Relaxed structures: Ca6Pt2Au

In Ca6Pt2Au, a fraction x of the Pt atoms was replaced by Cu. Every composition used one cell of 9 atoms with 2 of these sites, and the atoms and the lattice relaxed.

Ca6Pt2Au (P-31m), relaxed in r2SCAN (VASP):
{"group": "P-31m", "cell": {"a": 7.081, "c": 6.733}, "sites": [["Au", "1b", 0, 0, 0.5], ["Ca", "6k", 0, 0.34, 0.2402], ["Pt", "2c", "1/3", "2/3", 0]]}

Ca6CuPtAu (P312), relaxed in PBEsol (Quantum ESPRESSO):
{"group": "P312", "cell": {"a": 7.024, "c": 6.641}, "sites": [["Au", "1b", 0, 0, 0.5], ["Ca", "6l", 0.3406, 0.0065, 0.2427], ["Cu", "1c", "1/3", "2/3", 0], ["Pt", "1e", "2/3", "1/3", 0]]}

Ca6Cu2Au (P-31m), relaxed in PBEsol (Quantum ESPRESSO):
{"group": "P-31m", "cell": {"a": 7.03, "c": 6.669}, "sites": [["Au", "1b", 0, 0, 0.5], ["Ca", "6k", 0, 0.3356, 0.246], ["Cu", "2c", "1/3", "2/3", 0]]}
